Relaxed structures: YMnRuGe2

In YMnRuGe2, every Y atom was replaced by Sc, Gd or Lu. Each began in the structure of YMnRuGe2, and the atoms and the lattice relaxed within its symmetry.

YMnRuGe2 (I-4m2), spin-polarized, relaxed in r2SCAN (GPAW):
{"group": "I-4m2", "cell": {"a": 4.029, "c": 10.717}, "sites": [["Ge", "4e", 0, 0, 0.3815], ["Mn", "2c", 0, 0.5, 0.25], ["Ru", "2d", 0, 0.5, 0.75], ["Y", "2a", 0, 0, 0]]}

LuMnRuGe2 (I-4m2), spin-polarized, relaxed in r2SCAN (GPAW):
{"group": "I-4m2", "cell": {"a": 3.988, "c": 10.633}, "sites": [["Ge", "4e", 0, 0, 0.3834], ["Lu", "2a", 0, 0, 0], ["Mn", "2c", 0, 0.5, 0.25], ["Ru", "2d", 0, 0.5, 0.75]]}

ScMnRuGe2 (I-4m2), held on the lattice of YMnRuGe2, spin-polarized, relaxed in PBEsol (VASP):
{"group": "I-4m2", "cell": {"a": 3.993, "c": 10.546}, "sites": [["Ge", "4e", 0, 0, 0.3827], ["Mn", "2c", 0, 0.5, 0.25], ["Ru", "2d", 0, 0.5, 0.75], ["Sc", "2a", 0, 0, 0]]}
